Relaxed structures: TiHf4NbC6

In TiHf4NbC6, one C atom in 24 (site 1 of 6) was replaced by N, O or P. All runs used one cell of 48 atoms, in which the atoms and the lattice relaxed.

TiHf4NbC6 (P3m1), relaxed in r2SCAN:
{"group": "P3m1", "cell": {"a": 3.229, "c": 15.794}, "sites": [["C", "1a", 0, 0, 0.2554], ["C", "1a", 0, 0, 0.7427], ["C", "1b", "1/3", "2/3", 0.0846], ["C", "1b", "1/3", "2/3", 0.5873], ["C", "1c", "2/3", "1/3", 0.4167], ["C", "1c", "2/3", "1/3", 0.9135], ["Hf", "1a", 0, 0, 0.504], ["Hf", "1a", 0, 0, 0.9979], ["Hf", "1b", "1/3", "2/3", 0.8275], ["Hf", "1c", "2/3", "1/3", 0.1684], ["Nb", "1b", "1/3", "2/3", 0.3363], ["Ti", "1c", "2/3", "1/3", 0.6656]]}

TiHf4NbC6 (P3m1), relaxed in PBEsol:
{"group": "P3m1", "cell": {"a": 3.206, "c": 15.675}, "sites": [["C", "1a", 0, 0, 0.0845], ["C", "1a", 0, 0, 0.5878], ["C", "1b", "1/3", "2/3", 0.2556], ["C", "1b", "1/3", "2/3", 0.7422], ["C", "1c", "2/3", "1/3", 0.4168], ["C", "1c", "2/3", "1/3", 0.9132], ["Hf", "1a", 0, 0, 0.8273], ["Hf", "1b", "1/3", "2/3", 0.5039], ["Hf", "1b", "1/3", "2/3", 0.998], ["Hf", "1c", "2/3", "1/3", 0.1687], ["Nb", "1a", 0, 0, 0.3365], ["Ti", "1c", "2/3", "1/3", 0.6654]]}

N substituting for C (site 1 of 6) in TiHf4NbC6 (P3m1), 1 in 24, relaxed in r2SCAN:
{"group": "P3m1", "cell": {"a": 6.453, "c": 15.776}, "sites": [["C", "1a", 0, 0, 0.583], ["C", "1b", "1/3", "2/3", 0.4119], ["C", "1b", "1/3", "2/3", 0.9168], ["C", "1c", "2/3", "1/3", 0.2559], ["C", "1c", "2/3", "1/3", 0.7452], ["C", "3d", 0.0001, 0.5, 0.0865], ["C", "3d", 0.0003, 0.5001, 0.5832], ["C", "3d", 0.166, 0.3319, 0.2564], ["C", "3d", 0.1669, 0.3337, 0.7449], ["C", "3d", 0.3321, 0.1661, 0.9163], ["C", "3d", 0.3338, 0.1669, 0.4123], ["Hf", "1a", 0, 0, 0.8314], ["Hf", "1b", "1/3", "2/3", 0.1727], ["Hf", "1c", "2/3", "1/3", 0.0019], ["Hf", "1c", "2/3", "1/3", 0.4962], ["Hf", "3d", 0.1665, 0.333, 0.4965], ["Hf", "3d", 0.1672, 0.3344, 0.0014], ["Hf", "3d", 0.3343, 0.1671, 0.1732], ["Hf", "3d", 0.5001, 0.0001, 0.8309], ["N", "1a", 0, 0, 0.0863], ["Nb", "1b", "1/3", "2/3", 0.6637], ["Nb", "3d", 0.3334, 0.1667, 0.6637], ["Ti", "1a", 0, 0, 0.3344], ["Ti", "3d", 0.0001, 0.5, 0.335]]}

N substituting for C (site 1 of 6) in TiHf4NbC6 (P3m1), 1 in 24, relaxed in PBEsol:
{"group": "P3m1", "cell": {"a": 6.408, "c": 15.66}, "sites": [["C", "1a", 0, 0, 0.583], ["C", "1b", "1/3", "2/3", 0.4116], ["C", "1b", "1/3", "2/3", 0.9166], ["C", "1c", "2/3", "1/3", 0.2566], ["C", "1c", "2/3", "1/3", 0.7449], ["C", "3d", 0.0001, 0.5, 0.0867], ["C", "3d", 0.0002, 0.5001, 0.5831], ["C", "3d", 0.1661, 0.3321, 0.257], ["C", "3d", 0.1668, 0.3336, 0.7446], ["C", "3d", 0.3323, 0.1661, 0.9162], ["C", "3d", 0.3337, 0.1669, 0.4119], ["Hf", "1a", 0, 0, 0.8312], ["Hf", "1b", "1/3", "2/3", 0.1729], ["Hf", "1c", "2/3", "1/3", 0.0019], ["Hf", "1c", "2/3", "1/3", 0.4962], ["Hf", "3d", 0, 0.5, 0.8308], ["Hf", "3d", 0.1665, 0.3331, 0.4964], ["Hf", "3d", 0.167, 0.334, 0.0016], ["Hf", "3d", 0.3339, 0.1669, 0.1733], ["N", "1a", 0, 0, 0.0866], ["Nb", "1b", "1/3", "2/3", 0.6635], ["Nb", "3d", 0.3334, 0.1667, 0.6636], ["Ti", "1a", 0, 0, 0.3346], ["Ti", "3d", 0.5001, 0.0001, 0.335]]}

O substituting for C (site 1 of 6) in TiHf4NbC6 (P3m1), 1 in 24, relaxed in r2SCAN:
{"group": "P3m1", "cell": {"a": 6.455, "c": 15.777}, "sites": [["C", "1a", 0, 0, 0.583], ["C", "1b", "1/3", "2/3", 0.4115], ["C", "1b", "1/3", "2/3", 0.9175], ["C", "1c", "2/3", "1/3", 0.2553], ["C", "1c", "2/3", "1/3", 0.7452], ["C", "3d", 0.0001, 0.5, 0.0864], ["C", "3d", 0.0002, 0.5001, 0.5832], ["C", "3d", 0.1655, 0.3309, 0.2559], ["C", "3d", 0.1668, 0.3337, 0.7449], ["C", "3d", 0.3313, 0.1656, 0.9168], ["C", "3d", 0.334, 0.167, 0.4124], ["Hf", "1a", 0, 0, 0.8311], ["Hf", "1b", "1/3", "2/3", 0.1723], ["Hf", "1c", "2/3", "1/3", 0.0021], ["Hf", "1c", "2/3", "1/3", 0.4964], ["Hf", "3d", 0.1664, 0.3328, 0.4967], ["Hf", "3d", 0.1696, 0.3392, 0.9991], ["Hf", "3d", 0.3391, 0.1696, 0.1755], ["Hf", "3d", 0.5004, 0.0008, 0.8298], ["Nb", "1b", "1/3", "2/3", 0.6634], ["Nb", "3d", 0.3333, 0.1667, 0.664], ["O", "1a", 0, 0, 0.0862], ["Ti", "1a", 0, 0, 0.3346], ["Ti", "3d", 0.0014, 0.5007, 0.3359]]}

O substituting for C (site 1 of 6) in TiHf4NbC6 (P3m1), 1 in 24, relaxed in PBEsol:
{"group": "P3m1", "cell": {"a": 6.409, "c": 15.664}, "sites": [["C", "1a", 0, 0, 0.583], ["C", "1b", "1/3", "2/3", 0.4114], ["C", "1b", "1/3", "2/3", 0.9172], ["C", "1c", "2/3", "1/3", 0.2562], ["C", "1c", "2/3", "1/3", 0.7447], ["C", "3d", 0.0001, 0.5, 0.0867], ["C", "3d", 0.0002, 0.5001, 0.5832], ["C", "3d", 0.1657, 0.3313, 0.2567], ["C", "3d", 0.1668, 0.3336, 0.7445], ["C", "3d", 0.3316, 0.1658, 0.9166], ["C", "3d", 0.3338, 0.1669, 0.412], ["Hf", "1a", 0, 0, 0.8309], ["Hf", "1b", "1/3", "2/3", 0.1726], ["Hf", "1c", "2/3", "1/3", 0.0021], ["Hf", "1c", "2/3", "1/3", 0.4963], ["Hf", "3d", 0.1665, 0.3329, 0.4965], ["Hf", "3d", 0.1693, 0.3387, 0.9994], ["Hf", "3d", 0.3385, 0.1693, 0.1754], ["Hf", "3d", 0.5003, 0.0006, 0.8299], ["Nb", "1b", "1/3", "2/3", 0.6633], ["Nb", "3d", 0.3334, 0.1667, 0.6638], ["O", "1a", 0, 0, 0.0865], ["Ti", "1a", 0, 0, 0.3347], ["Ti", "3d", 0.001, 0.5005, 0.3357]]}

P substituting for C (site 1 of 6) in TiHf4NbC6 (P3m1), 1 in 24, relaxed in r2SCAN:
{"group": "P3m1", "cell": {"a": 6.497, "c": 15.886}, "sites": [["C", "1a", 0, 0, 0.5831], ["C", "1b", "1/3", "2/3", 0.4137], ["C", "1b", "1/3", "2/3", 0.9117], ["C", "1c", "2/3", "1/3", 0.2609], ["C", "1c", "2/3", "1/3", 0.7433], ["C", "3d", 0.0001, 0.5, 0.0864], ["C", "3d", 0.0003, 0.5002, 0.5831], ["C", "3d", 0.1667, 0.3334, 0.7433], ["C", "3d", 0.1675, 0.3349, 0.2591], ["C", "3d", 0.333, 0.1665, 0.4141], ["C", "3d", 0.3342, 0.1671, 0.9133], ["Hf", "1a", 0, 0, 0.8292], ["Hf", "1b", "1/3", "2/3", 0.1721], ["Hf", "1c", "2/3", "1/3", 0.002], ["Hf", "1c", "2/3", "1/3", 0.4968], ["Hf", "3d", 0.1663, 0.3326, 0.4977], ["Hf", "3d", 0.1733, 0.3467, 0.9954], ["Hf", "3d", 0.3466, 0.1733, 0.1791], ["Hf", "3d", 0.5014, 0.0027, 0.8278], ["Nb", "1b", "1/3", "2/3", 0.6628], ["Nb", "3d", 0.3331, 0.1665, 0.6628], ["P", "1a", 0, 0, 0.0871], ["Ti", "1a", 0, 0, 0.3372], ["Ti", "3d", 0.005, 0.5025, 0.3378]]}

P substituting for C (site 1 of 6) in TiHf4NbC6 (P3m1), 1 in 24, relaxed in PBEsol:
{"group": "P3m1", "cell": {"a": 6.45, "c": 15.768}, "sites": [["C", "1a", 0, 0, 0.5831], ["C", "1b", "1/3", "2/3", 0.4135], ["C", "1b", "1/3", "2/3", 0.9113], ["C", "1c", "2/3", "1/3", 0.262], ["C", "1c", "2/3", "1/3", 0.7429], ["C", "3d", 0.0001, 0.5, 0.0866], ["C", "3d", 0.0002, 0.5001, 0.5831], ["C", "3d", 0.1667, 0.3333, 0.743], ["C", "3d", 0.1675, 0.3349, 0.2596], ["C", "3d", 0.333, 0.1665, 0.4136], ["C", "3d", 0.3343, 0.1671, 0.9134], ["Hf", "1a", 0, 0, 0.829], ["Hf", "1b", "1/3", "2/3", 0.1726], ["Hf", "1c", "2/3", "1/3", 0.0018], ["Hf", "1c", "2/3", "1/3", 0.4969], ["Hf", "3d", 0.1663, 0.3327, 0.4976], ["Hf", "3d", 0.1733, 0.3467, 0.9955], ["Hf", "3d", 0.3468, 0.1734, 0.1793], ["Hf", "3d", 0.5013, 0.0026, 0.8276], ["Nb", "1b", "1/3", "2/3", 0.6626], ["Nb", "3d", 0.3331, 0.1665, 0.6626], ["P", "1a", 0, 0, 0.0873], ["Ti", "1a", 0, 0, 0.3373], ["Ti", "3d", 0.0046, 0.5023, 0.3379]]}
